Relaxed structures: Zr2TiC3

One point defect at a time was put into Zr2TiC3: Ti vacancy; Zr vacancy; H interstitial. The perfect cell has 30 atoms. Its lattice was held, and the atoms relaxed.

Zr2TiC3 (I4/mmm), relaxed in r2SCAN:
{"group": "I4/mmm", "cell": {"a": 3.262, "c": 13.753}, "sites": [["C", "2a", 0, 0, 0], ["C", "4e", 0, 0, 0.3389], ["Ti", "2b", 0, 0, 0.5], ["Zr", "4e", 0, 0, 0.1633]]}

A neutral Ti vacancy in Zr2TiC3 (I4/mmm), 30-atom cell, relaxed in r2SCAN:
{"group": "I4/m", "cell": {"a": 7.294, "c": 13.753}, "sites": [["C", "2a", 0, 0, 0], ["C", "4e", 0, 0, 0.3247], ["C", "8h", 0.1071, 0.6753, 0.5], ["C", "16i", 0.1028, 0.6985, 0.1602], ["Ti", "8h", 0.1019, 0.6997, 0], ["Zr", "4e", 0, 0, 0.1635], ["Zr", "16i", 0.0985, 0.7027, 0.3378]]}

A neutral Ti vacancy in Zr2TiC3 (I4/mmm), 30-atom cell, relaxed in PBEsol:
{"group": "I4/m", "cell": {"a": 7.23, "c": 13.632}, "sites": [["C", "2a", 0, 0, 0], ["C", "4e", 0, 0, 0.326], ["C", "8h", 0.1065, 0.6779, 0.5], ["C", "16i", 0.1023, 0.6988, 0.1605], ["Ti", "8h", 0.1034, 0.7, 0], ["Zr", "4e", 0, 0, 0.1634], ["Zr", "16i", 0.0987, 0.7022, 0.3371]]}

A neutral Zr vacancy in Zr2TiC3 (I4/mmm), 30-atom cell, relaxed in r2SCAN:
{"group": "I4", "cell": {"a": 7.294, "c": 13.753}, "sites": [["C", "2a", 0, 0, 0.2624], ["C", "2a", 0, 0, 0.5971], ["C", "2a", 0, 0, 0.952], ["C", "8c", 0.1018, 0.6989, 0.4371], ["C", "8c", 0.1034, 0.688, 0.7599], ["C", "8c", 0.1084, 0.697, 0.1004], ["Ti", "2a", 0, 0, 0.1001], ["Ti", "8c", 0.0952, 0.7061, 0.6011], ["Zr", "2a", 0, 0, 0.435], ["Zr", "8c", 0.0989, 0.7026, 0.9361], ["Zr", "8c", 0.1099, 0.6985, 0.2628]]}

A neutral Zr vacancy in Zr2TiC3 (I4/mmm), 30-atom cell, relaxed in PBEsol:
{"group": "I4", "cell": {"a": 7.23, "c": 13.632}, "sites": [["C", "2a", 0, 0, 0.2628], ["C", "2a", 0, 0, 0.5986], ["C", "2a", 0, 0, 0.9502], ["C", "8c", 0.1014, 0.699, 0.4373], ["C", "8c", 0.1029, 0.6901, 0.7603], ["C", "8c", 0.1061, 0.6974, 0.1002], ["Ti", "2a", 0, 0, 0.1004], ["Ti", "8c", 0.0963, 0.7041, 0.6007], ["Zr", "2a", 0, 0, 0.4354], ["Zr", "8c", 0.099, 0.7025, 0.9355], ["Zr", "8c", 0.1086, 0.6986, 0.2632]]}

A neutral H interstitial in Zr2TiC3 (I4/mmm), 30-atom cell, relaxed in r2SCAN:
31
Lattice="3.2621 6.5242 0 6.5242 -3.2621 0 -1.6311 4.8932 -6.8767" pbc="T T T"
C -1.577 4.95 -6.862
C 4.921 4.935 -6.86
C 1.666 4.952 -6.863
Ti 0.019 6.549 -6.862
Ti 3.265 6.582 -6.866
C 1.644 8.207 -6.862
C 4.797 8.208 -6.85
Ti 3.279 9.863 -6.867
Ti 3.347 3.452 -6.849
Ti 6.612 6.439 -6.847
C 3.288 3.324 -4.656
C 6.551 6.567 -4.66
Zr 4.914 1.681 -4.627
C 0.026 3.314 -4.641
C 6.545 3.309 -4.635
Zr 1.653 4.952 -4.61
Zr 4.918 4.951 -4.6
C 3.284 6.583 -4.645
Zr 1.659 8.199 -4.603
Zr 4.914 8.209 -4.605
Zr 6.524 3.315 -2.267
Zr 3.286 0.057 -2.237
Zr 6.55 0.055 -2.247
C 1.656 1.679 -2.209
C 4.911 1.686 -2.212
Zr 3.281 3.307 -2.246
C 1.654 4.936 -2.194
C 4.913 4.949 -2.214
C 8.179 4.955 -2.196
Zr 3.282 6.576 -2.222
H 7.474 3.315 -0.418

A neutral H interstitial in Zr2TiC3 (I4/mmm), 30-atom cell, relaxed in PBEsol:
31
Lattice="3.2334 6.4667 0 6.4667 -3.2334 0 -1.6167 4.8501 -6.8158" pbc="T T T"
Ti 3.304 3.406 -6.785
C -1.574 4.905 -6.8
C 1.647 4.909 -6.8
C 4.878 4.896 -6.798
Ti 6.542 6.398 -6.784
Ti 0.02 6.498 -6.8
Ti 3.24 6.52 -6.804
C 1.634 8.13 -6.799
C 4.779 8.136 -6.789
Ti 3.248 9.772 -6.805
Zr 4.869 1.666 -4.578
C 0.024 3.285 -4.6
C 3.257 3.295 -4.608
C 6.485 3.281 -4.597
Zr 1.637 4.907 -4.563
Zr 4.872 4.907 -4.556
C 3.256 6.524 -4.602
C 6.492 6.509 -4.61
Zr 1.644 8.128 -4.559
Zr 4.872 8.137 -4.559
Zr 6.465 3.286 -2.252
Zr 3.254 0.056 -2.22
Zr 6.49 0.053 -2.227
C 1.639 1.665 -2.187
C 4.867 1.67 -2.191
Zr 3.251 3.28 -2.226
C 1.637 4.894 -2.177
C 4.867 4.906 -2.191
C 8.105 4.91 -2.178
Zr 3.251 6.519 -2.208
H 7.449 3.286 -0.465
